Relaxed structures: HfCrPt6

In HfCrPt6, one Hf atom in 4 was replaced by Y, Zr or Nb. All runs used one cell of 32 atoms, in which the atoms and the lattice relaxed.

HfCrPt6 (P4/mmm), spin-polarized, relaxed in HSE06:
{"group": "P4/mmm", "cell": {"a": 3.958, "c": 7.908}, "sites": [["Cr", "1b", 0, 0, 0.5], ["Hf", "1a", 0, 0, 0], ["Pt", "1c", 0.5, 0.5, 0], ["Pt", "1d", 0.5, 0.5, 0.5], ["Pt", "4i", 0, 0.5, 0.2517]]}

HfCrPt6 (P4/mmm), spin-polarized, relaxed in HSE12s (doubtful):
{"group": "P4/mmm", "cell": {"a": 3.962, "c": 7.9}, "sites": [["Cr", "1b", 0, 0, 0.5], ["Hf", "1a", 0, 0, 0], ["Pt", "1c", 0.5, 0.5, 0], ["Pt", "1d", 0.5, 0.5, 0.5], ["Pt", "4i", 0, 0.5, 0.251]]}

Y substituting for Hf in HfCrPt6 (P4/mmm), 1 in 4, spin-polarized, relaxed in PBEsol:
{"group": "I4/mmm", "cell": {"a": 7.878, "c": 15.753}, "sites": [["Cr", "4d", 0, 0.5, 0.25], ["Cr", "4e", 0, 0, 0.2485], ["Hf", "2b", 0, 0, 0.5], ["Hf", "4c", 0, 0.5, 0], ["Pt", "8f", 0.25, 0.25, 0.25], ["Pt", "8h", 0.2466, 0.2466, 0.5], ["Pt", "16n", 0, 0.2491, 0.3719], ["Pt", "16n", 0, 0.2542, 0.1295], ["Y", "2a", 0, 0, 0]]}

Y substituting for Hf in HfCrPt6 (P4/mmm), 1 in 4, spin-polarized, relaxed in HSE06 (doubtful):
{"group": "I4/mmm", "cell": {"a": 7.935, "c": 15.87}, "sites": [["Cr", "4d", 0, 0.5, 0.25], ["Cr", "4e", 0, 0, 0.2486], ["Hf", "2b", 0, 0, 0.5], ["Hf", "4c", 0, 0.5, 0], ["Pt", "8f", 0.25, 0.25, 0.25], ["Pt", "8h", 0.2466, 0.2466, 0.5], ["Pt", "16n", 0, 0.249, 0.3736], ["Pt", "16n", 0, 0.2546, 0.1279], ["Y", "2a", 0, 0, 0]]}

Y substituting for Hf in HfCrPt6 (P4/mmm), 1 in 4, spin-polarized, relaxed in HSE12s (doubtful):
{"group": "I4/mmm", "cell": {"a": 7.94, "c": 15.88}, "sites": [["Cr", "4d", 0, 0.5, 0.25], ["Cr", "4e", 0, 0, 0.2485], ["Hf", "2b", 0, 0, 0.5], ["Hf", "4c", 0, 0.5, 0], ["Pt", "8f", 0.25, 0.25, 0.25], ["Pt", "8h", 0.2464, 0.2464, 0.5], ["Pt", "16n", 0, 0.2489, 0.3739], ["Pt", "16n", 0, 0.2548, 0.1275], ["Y", "2a", 0, 0, 0]]}

Zr substituting for Hf in HfCrPt6 (P4/mmm), 1 in 4, spin-polarized, relaxed in PBEsol:
{"group": "I4/mmm", "cell": {"a": 7.865, "c": 15.716}, "sites": [["Cr", "4d", 0, 0.5, 0.25], ["Cr", "4e", 0, 0, 0.2498], ["Hf", "2b", 0, 0, 0.5], ["Hf", "4c", 0, 0.5, 0], ["Pt", "8f", 0.25, 0.25, 0.25], ["Pt", "8h", 0.2497, 0.2497, 0.5], ["Pt", "16n", 0, 0.2498, 0.3725], ["Pt", "16n", 0, 0.2504, 0.1276], ["Zr", "2a", 0, 0, 0]]}

Zr substituting for Hf in HfCrPt6 (P4/mmm), 1 in 4, spin-polarized, relaxed in HSE06:
{"group": "I4/mmm", "cell": {"a": 7.92, "c": 15.82}, "sites": [["Cr", "4d", 0, 0.5, 0.25], ["Cr", "4e", 0, 0, 0.2498], ["Hf", "2b", 0, 0, 0.5], ["Hf", "4c", 0, 0.5, 0], ["Pt", "8f", 0.25, 0.25, 0.25], ["Pt", "8h", 0.2498, 0.2498, 0.5], ["Pt", "16n", 0, 0.2498, 0.3741], ["Pt", "16n", 0, 0.2504, 0.126], ["Zr", "2a", 0, 0, 0]]}

Zr substituting for Hf in HfCrPt6 (P4/mmm), 1 in 4, spin-polarized, relaxed in HSE12s (doubtful):
{"group": "I4/mmm", "cell": {"a": 7.927, "c": 15.804}, "sites": [["Cr", "4d", 0, 0.5, 0.25], ["Cr", "4e", 0, 0, 0.2497], ["Hf", "2b", 0, 0, 0.5], ["Hf", "4c", 0, 0.5, 0], ["Pt", "8f", 0.25, 0.25, 0.25], ["Pt", "8h", 0.2498, 0.2498, 0.5], ["Pt", "16n", 0, 0.2498, 0.3745], ["Pt", "16n", 0, 0.2504, 0.1257], ["Zr", "2a", 0, 0, 0]]}

Nb substituting for Hf in HfCrPt6 (P4/mmm), 1 in 4, spin-polarized, relaxed in PBEsol:
{"group": "I4/mmm", "cell": {"a": 7.858, "c": 15.681}, "sites": [["Cr", "4d", 0, 0.5, 0.25], ["Cr", "4e", 0, 0, 0.2507], ["Hf", "2b", 0, 0, 0.5], ["Hf", "4c", 0, 0.5, 0], ["Nb", "2a", 0, 0, 0], ["Pt", "8f", 0.25, 0.25, 0.25], ["Pt", "8h", 0.2478, 0.2478, 0], ["Pt", "16n", 0, 0.2478, 0.1262], ["Pt", "16n", 0, 0.2503, 0.3731]]}

Nb substituting for Hf in HfCrPt6 (P4/mmm), 1 in 4, spin-polarized, relaxed in HSE06:
{"group": "I4/mmm", "cell": {"a": 7.909, "c": 15.778}, "sites": [["Cr", "4d", 0, 0.5, 0.25], ["Cr", "4e", 0, 0, 0.2507], ["Hf", "2b", 0, 0, 0.5], ["Hf", "4c", 0, 0.5, 0], ["Nb", "2a", 0, 0, 0], ["Pt", "8f", 0.25, 0.25, 0.25], ["Pt", "8h", 0.2475, 0.2475, 0], ["Pt", "16n", 0, 0.2473, 0.1246], ["Pt", "16n", 0, 0.2505, 0.3746]]}

Nb substituting for Hf in HfCrPt6 (P4/mmm), 1 in 4, spin-polarized, relaxed in HSE12s (doubtful):
{"group": "I4/mmm", "cell": {"a": 7.912, "c": 15.767}, "sites": [["Cr", "4d", 0, 0.5, 0.25], ["Cr", "4e", 0, 0, 0.2507], ["Hf", "2b", 0, 0, 0.5], ["Hf", "4c", 0, 0.5, 0], ["Nb", "2a", 0, 0, 0], ["Pt", "8f", 0.25, 0.25, 0.25], ["Pt", "8h", 0.2475, 0.2475, 0], ["Pt", "16n", 0, 0.2473, 0.1243], ["Pt", "16n", 0, 0.2505, 0.3751]]}
